Crystal record: Cr3Ru3P2 (Pm)

This crystal was built from Mo3Ru3P2 (Pm; itself made from Re3N by substitution) by replacing Mo by Cr.

PBEsol: plane-wave DFT (GPAW), gave the structure
PET-OMat-S: machine-learned potential, relaxed for itself
r2SCAN: meta-GGA DFT (VASP), at the PBEsol geometry

Computing times, on virtual CPUs of a shared server
Method | k-points | One run
PBEsol (GPAW) | 7×12×5 | 2.7 min on 8 CPUs
r2SCAN (VASP) | 7×12×5 | not given
PET-OMat-S | n/a | under 1 s on 1 CPU
One run is the wall time to compute the 8-atom cell from scratch, at fixed geometry with those k-points, plus any analysis of its bands, orbitals and charges, which differs between methods.

The density of states is a broadened average over interpolated bands, and can be 20% or more from the value at the Fermi level itself. The properties listed below are for a state with no moment on Cr. The formation energy's elemental references include orthorhombic P.

The crystal is monoclinic (Pm). Its primitive cell in extended XYZ format, in Å:
8
Lattice="4.8342 0 0.0221 0 2.8139 0 0.0323 0 7.3121" pbc="T T T"
P 4.821 0 3.739
P 2.453 1.407 3.705
Cr 3.163 0 5.379
Cr 0.845 1.407 5.305
Cr 2.452 1.407 7.201
Ru 3.229 0 2.022
Ru 0.098 0 7.236
Ru 0.826 1.407 2.055

At 0 K, PET-OMat-S finds no imaginary vibration in a supercell of 64 atoms.

Property | Method and value
Formation energy (eV/atom) | PET-OMat-S gives −0.070
Volume per atom (Å³) | PBEsol gives 12.43, PET-OMat-S gives 12.80
Bulk modulus (GPa) | PET-OMat-S gives 219
Density of states at E_F (states/eV per atom) | PBEsol gives 0.87, r2SCAN gives 0.80

It has no band gap in PBEsol, and the states at the Fermi level are mainly Cr d and Ru d.